Relaxed structures: Mo2Ru5Co

Biaxial strain was applied to Mo2Ru5Co in the (010) plane. Positive strain is tensile. Indices refer to the conventional cell of the ordered crystal (Amm2). On the hexagonal axes of the simpler crystal in which Co and Ru aren't told apart, (010) is of the type {11-20}. The atoms and the rest of the lattice relaxed, so that the only stress is the imposed one.

Mo2Ru5Co (Amm2), relaxed in LAK (VASP):
{"group": "Amm2", "cell": {"a": 4.335, "b": 5.492, "c": 9.493}, "sites": [["Co", "2a", 0, 0, 0.1642], ["Mo", "2a", 0, 0, 0.6652], ["Mo", "2b", 0.5, 0, 0.3277], ["Ru", "2b", 0.5, 0, 0.8341], ["Ru", "4d", 0, 0.2458, 0.4179], ["Ru", "4e", 0.5, 0.2433, 0.0865]]}

Mo2Ru5Co (Amm2), -1% biaxial strain in the (010) plane, relaxed in PBE (VASP):
{"group": "Amm2", "cell": {"a": 4.264, "b": 5.49, "c": 9.331}, "sites": [["Co", "2a", 0, 0, 0.1654], ["Mo", "2a", 0, 0, 0.6644], ["Mo", "2b", 0.5, 0, 0.3289], ["Ru", "2b", 0.5, 0, 0.8339], ["Ru", "4d", 0, 0.2472, 0.4177], ["Ru", "4e", 0.5, 0.2425, 0.086]]}

Mo2Ru5Co (Amm2), +1% biaxial strain in the (010) plane, relaxed in PBE (VASP):
{"group": "Amm2", "cell": {"a": 4.35, "b": 5.41, "c": 9.519}, "sites": [["Co", "2a", 0, 0, 0.1658], ["Mo", "2a", 0, 0, 0.6657], ["Mo", "2b", 0.5, 0, 0.3283], ["Ru", "2b", 0.5, 0, 0.8335], ["Ru", "4d", 0, 0.2475, 0.4189], ["Ru", "4e", 0.5, 0.2437, 0.0845]]}

Mo2Ru5Co (Amm2), +2% biaxial strain in the (010) plane, relaxed in PBE (VASP):
{"group": "Amm2", "cell": {"a": 4.393, "b": 5.374, "c": 9.613}, "sites": [["Co", "2a", 0, 0, 0.1658], ["Mo", "2a", 0, 0, 0.6663], ["Mo", "2b", 0.5, 0, 0.3279], ["Ru", "2b", 0.5, 0, 0.8334], ["Ru", "4d", 0, 0.2477, 0.4194], ["Ru", "4e", 0.5, 0.244, 0.0839]]}

Mo2Ru5Co (Amm2), +2% biaxial strain in the (010) plane, relaxed in LAK (VASP):
{"group": "Amm2", "cell": {"a": 4.422, "b": 5.422, "c": 9.678}, "sites": [["Co", "2a", 0, 0, 0.1643], ["Mo", "2a", 0, 0, 0.6665], ["Mo", "2b", 0.5, 0, 0.3269], ["Ru", "2b", 0.5, 0, 0.8341], ["Ru", "4d", 0, 0.2463, 0.4185], ["Ru", "4e", 0.5, 0.2439, 0.0856]]}

Mo2Ru5Co (Amm2), +2% biaxial strain in the (010) plane, other dimensions held, relaxed in PBE (VASP):
{"group": "Amm2", "cell": {"a": 4.393, "b": 5.447, "c": 9.613}, "sites": [["Co", "2a", 0, 0, 0.1656], ["Mo", "2a", 0, 0, 0.6655], ["Mo", "2b", 0.5, 0, 0.328], ["Ru", "2b", 0.5, 0, 0.8336], ["Ru", "4d", 0, 0.2473, 0.419], ["Ru", "4e", 0.5, 0.2437, 0.0846]]}
